Computed properties of La4PtSe3 (Cmmm)

The starting structure is a calculated one from the Alexandria database (agm006037840).

r2SCAN: meta-GGA DFT (VASP), gave the structure
PBEsol: plane-wave DFT (VASP), relaxed for itself
PET-OMAD-S: machine-learned potential, relaxed for itself

Computing times, on virtual CPUs of a shared Intel Xeon server
Method | k-points | One run
r2SCAN (VASP) | 6×6×10 | 1.8 min on 16 CPUs
PBEsol (VASP) | 6×6×10 | 3.2 min on 6 CPUs
v2-sregTM (VASP) | 6×6×10 | 3.9 min on 4 CPUs
SCAN (VASP) | 6×6×10 | 9.1 min on 4 CPUs
PET-OMAD-S | n/a | under 1 s on 1 CPU
One run is the wall time to compute the 8-atom cell from scratch, at fixed geometry with those k-points, plus any analysis of its bands, orbitals and charges, which differs between methods.

The density of states is a broadened average over interpolated bands, and can be 20% or more from the value at the Fermi level itself.

The crystal is orthorhombic (Cmmm). Its primitive cell in extended XYZ format, in Å:
8
Lattice="-6.2046 0 4.3596 6.2046 0 4.3596 0 4.2349 0" pbc="T T T"
Se 0 2.117 0
Se 3.102 0 2.18
Se -3.102 0 2.18
La 0 0 2.338
La 0 0 6.381
La -3.11 2.117 4.36
La 3.11 2.117 4.36
Pt 0 2.117 4.36

Formation energy (eV/atom): r2SCAN gives −2.009, PBEsol gives −1.756, PET-OMAD-S gives −1.720
Volume per atom (Å³): r2SCAN gives 28.64, PBEsol gives 27.32, PET-OMAD-S gives 27.43
Bulk modulus (GPa): PET-OMAD-S gives 70
Density of states at E_F (states/eV per atom): r2SCAN gives 0.68, PBEsol gives 0.66

It has no band gap in r2SCAN. r2SCAN in the program GPAW has no result, as it didn't converge within the allowed steps. LDA in the program GPAW has no result, as it didn't converge within the allowed steps.

At 0 K, PET-OMAD-S finds no imaginary vibration in a supercell of 16 atoms.